Relaxed structures: WTiO4

In WTiO4, every Ti atom was replaced by Mo or Hf. Each began in the structure of WTiO4, and the atoms and the lattice relaxed within its symmetry.

WMoO4 (P21/c), held on the lattice of WTiO4, relaxed in PBEsol (Quantum ESPRESSO):
{"group": "P2_1/c", "cell": {"a": 5.558, "b": 4.754, "c": 5.574, "beta": 118.3}, "sites": [["Mo", "2a", 0, 0, 0], ["O", "4e", 0.1492, 0.715, 0.859], ["O", "4e", 0.3586, 0.2191, 0.151], ["W", "2d", 0.5, 0, 0.5]]}
